Relaxed structures: Ga3P2As

In Ga3P2As, every As atom was replaced by N or Sb. Each began in the structure of Ga3P2As, and the atoms and the lattice relaxed within its symmetry.

Ga3P2As (P3m1), relaxed in r2SCAN+D3(BJ) (VASP):
{"group": "P3m1", "cell": {"a": 3.887, "c": 9.524}, "sites": [["As", "1b", "1/3", "2/3", 0.0839], ["Ga", "1a", 0, 0, 0.9935], ["Ga", "1b", "1/3", "2/3", 0.34], ["Ga", "1c", "2/3", "1/3", 0.6664], ["P", "1a", 0, 0, 0.7468], ["P", "1c", "2/3", "1/3", 0.4194]]}

Ga3P2As (P3m1), relaxed in vdW-DF2 (SIESTA):
{"group": "P3m1", "cell": {"a": 4.067, "c": 9.969}, "sites": [["As", "1b", "1/3", "2/3", 0.0834], ["Ga", "1a", 0, 0, 0.9928], ["Ga", "1b", "1/3", "2/3", 0.3403], ["Ga", "1c", "2/3", "1/3", 0.6666], ["P", "1a", 0, 0, 0.7467], ["P", "1c", "2/3", "1/3", 0.4202]]}

Ga3P2N (P3m1), relaxed in vdW-DF2 (SIESTA):
{"group": "P3m1", "cell": {"a": 3.804, "c": 9.275}, "sites": [["Ga", "1a", 0, 0, 0.0243], ["Ga", "1b", "1/3", "2/3", 0.3065], ["Ga", "1c", "2/3", "1/3", 0.6657], ["N", "1b", "1/3", "2/3", 0.0881], ["P", "1a", 0, 0, 0.7612], ["P", "1c", "2/3", "1/3", 0.4043]]}

Ga3P2Sb (P3m1), relaxed in PBEsol (VASP):
{"group": "P3m1", "cell": {"a": 4.002, "c": 9.849}, "sites": [["Ga", "1a", 0, 0, 0.9777], ["Ga", "1b", "1/3", "2/3", 0.3534], ["Ga", "1c", "2/3", "1/3", 0.6667], ["P", "1a", 0, 0, 0.74], ["P", "1c", "2/3", "1/3", 0.4265], ["Sb", "1b", "1/3", "2/3", 0.0856]]}

Ga3P2Sb (P3m1), relaxed in r2SCAN+D3(BJ) (VASP):
{"group": "P3m1", "cell": {"a": 3.992, "c": 9.828}, "sites": [["Ga", "1a", 0, 0, 0.9783], ["Ga", "1b", "1/3", "2/3", 0.3526], ["Ga", "1c", "2/3", "1/3", 0.6667], ["P", "1a", 0, 0, 0.7405], ["P", "1c", "2/3", "1/3", 0.4266], ["Sb", "1b", "1/3", "2/3", 0.0853]]}

Ga3P2Sb (P3m1), relaxed in vdW-DF2 (SIESTA):
{"group": "P3m1", "cell": {"a": 4.198, "c": 10.3}, "sites": [["Ga", "1a", 0, 0, 0.9782], ["Ga", "1b", "1/3", "2/3", 0.3531], ["Ga", "1c", "2/3", "1/3", 0.6667], ["P", "1a", 0, 0, 0.7408], ["P", "1c", "2/3", "1/3", 0.4273], ["Sb", "1b", "1/3", "2/3", 0.0839]]}

Ga3P2Sb (P3m1), held on the lattice of Ga3P2As, relaxed in PBEsol (VASP):
{"group": "P3m1", "cell": {"a": 3.897, "c": 9.549}, "sites": [["Ga", "1a", 0, 0, 0.9769], ["Ga", "1b", "1/3", "2/3", 0.3548], ["Ga", "1c", "2/3", "1/3", 0.6672], ["P", "1a", 0, 0, 0.7382], ["P", "1c", "2/3", "1/3", 0.4257], ["Sb", "1b", "1/3", "2/3", 0.0873]]}

Ga3P2Sb (P3m1), held on the lattice of Ga3P2As, relaxed in vdW-DF2 (SIESTA):
{"group": "P3m1", "cell": {"a": 4.067, "c": 9.968}, "sites": [["Ga", "1a", 0, 0, 0.9778], ["Ga", "1b", "1/3", "2/3", 0.3536], ["Ga", "1c", "2/3", "1/3", 0.6669], ["P", "1a", 0, 0, 0.7396], ["P", "1c", "2/3", "1/3", 0.4265], ["Sb", "1b", "1/3", "2/3", 0.0856]]}
